Relaxed structures: La2MoSbTe2

In La2MoSbTe2, every Te atom was replaced by S or Se. Each began in the structure of La2MoSbTe2, and the atoms and the lattice relaxed within its symmetry.

La2MoSbSe2 (P-4m2), held on the lattice of La2MoSbTe2, relaxed in PBE (VASP):
{"group": "P-4m2", "cell": {"a": 4.158, "c": 10.209}, "sites": [["La", "2g", 0, 0.5, 0.7108], ["Mo", "1b", 0.5, 0.5, 0], ["Sb", "1a", 0, 0, 0], ["Se", "2g", 0, 0.5, 0.3741]]}
